Tetragonal Zr10NiSnSb4 from first principles

The starting structure is Materials Project mp-1215855.

VASP relaxed the atoms and the lattice in PBE, with PBE PAW potentials (Ni_pv, Zr_sv, Sn_d, Sb), a 520 eV cutoff, Gaussian smearing of 0.1 eV and 5×5×5 k-points along the computed cell's own vectors. The spins are collinear and spin–orbit coupling is left out, so no moment has an orbital part. An atom's moment is the part within a sphere round it, so the atoms' moments needn't add up to the cell's.

Computing times, on virtual CPUs of a shared server
Method | k-points | Work | Runs | Total CPU time
PBE (VASP) | 5×5×5 | 1 cell of 16 atoms, relaxed | 4 | 1.9 h
A total includes any relaxation, mostly from another method's geometry, and further runs for band edges, spin states, other properties or references, whose cells and meshes can differ.

The PBE formation energy is against the pure elements, each relaxed by the same method, and has no fitted corrections. In a test on known compounds, such values lay typically 0.05 eV per atom from measured enthalpies, and over 0.18 in one case of ten. It doesn't show whether the crystal is stable against other compounds.

The crystal is tetragonal (I422). Its 16-atom cell in extended XYZ format, in Å:
16
Lattice="-5.5894 5.5894 2.7699 5.5894 -5.5894 2.7699 5.5894 5.5894 -2.7699" pbc="T T T"
Ni 0 0 2.77
Zr 2.414 0.855 1.429
Zr 3.175 4.734 -1.341
Zr 3.175 6.444 1.341
Zr 2.414 -0.855 4.111
Zr 6.444 3.175 -1.341
Zr -0.855 2.414 1.429
Zr 0.855 2.414 4.111
Zr 4.734 3.175 1.341
Zr 5.589 0 0
Zr 0 5.589 0
Sn 0 0 0
Sb 7.419 1.83 1.385
Sb 3.759 -1.83 1.385
Sb -1.83 7.42 1.385
Sb 1.83 3.759 1.385

Spin moments in μB, in the same order of atoms:
PBE: 0.00 0.00 0.00 0.00 0.00 0.00 0.00 0.00 0.00 0.00 0.00 0.00 0.00 0.00 0.00 0.00

Property | Method and value
Net spin moment of the 16-atom cell | PBE gives 0.00 μB
Formation energy | PBE gives −0.631 eV/atom
Volume | PBE gives 21.63 Å³ per atom

In PBE the state given has no atom with a moment of 0.1 μB or more, and no gap or one of under 0.1 eV. Its spins started with sizes of 1.5 μB on Ni. The crystal was relaxed from a start with parallel spins. No antiparallel start was tried, and one might keep its moments. The relaxation kept the symmetry of the atoms and their starting spins. Any distortions of under 0.02 Å were then averaged out.